Al4Br7 (R-3m)

This crystal was modelled from In4Br7 (R-3m) by replacing In by Al.

The geometry is from r2SCAN (VASP, 450 eV cutoff) under symmetry constraints. Single-point runs followed with the hybrid HSE06@PBE (GPAW). Values from PBEsol (GPAW) and the machine-learned potential PET-MAD-S 1.6 follow a separate relaxation.

Computing times, on virtual CPUs of a shared Intel Xeon server
Method | k-points | One run
r2SCAN (VASP) | 3×3×3 | not given
PBEsol (GPAW) | 3×3×3 | 5.8 min on 6 CPUs
MS2 (VASP) | 3×3×3 | not given
HSE06@PBE (GPAW) | 2×2×2 | 8.1 min on 6 CPUs
PET-MAD-S 1.6 | n/a | under 1 s on 1 CPU
One run is the wall time to compute the 22-atom cell from scratch, at fixed geometry with those k-points, plus any analysis of its bands, orbitals and charges, which differs between methods.

A machine-learned potential finds that this structure, once disturbed, distorts and gains at least 21 meV per atom. The formation energy's elemental references include the Br2 molecule.

Property | Method and value
Band gap (eV) | r2SCAN gives 2.68, HSE06@PBE gives 3.10, PBEsol gives 2.16
Formation energy (eV/atom) | r2SCAN gives −0.868, PBEsol gives −0.794, PET-MAD-S 1.6 gives −0.864
Volume per atom (Å³) | r2SCAN gives 32.16, PBEsol gives 30.08, PET-MAD-S 1.6 gives 32.44
Harmonic-mean electron mass (m_e) | r2SCAN gives 0.502
Harmonic-mean hole mass (m_e) | r2SCAN gives 2.65

In r2SCAN the gap is indirect; the valence edge is mainly Br p and Al s; the conduction edge is mainly Al s and Br p.

At 0 K, PET-MAD-S 1.6 finds it unstable, with imaginary vibration at the zone centre (down to 48i cm⁻¹).

The crystal is trigonal, R-3m (No. 166, hexagonal axes), with a = 7.346 Å, c = 45.412 Å. Its sites are Br 18h (0.0138, 0.5069, 0.1341), 18h (0.3274, 0.1637, 0.0585), 6c (0, 0, 0.3434); Al 6c (0, 0, 0.1579), 6c (0, 0, 0.2928), 6c (0, 0, 0.4172), 3b (0, 0, 1/2), 3a (0, 0, 0).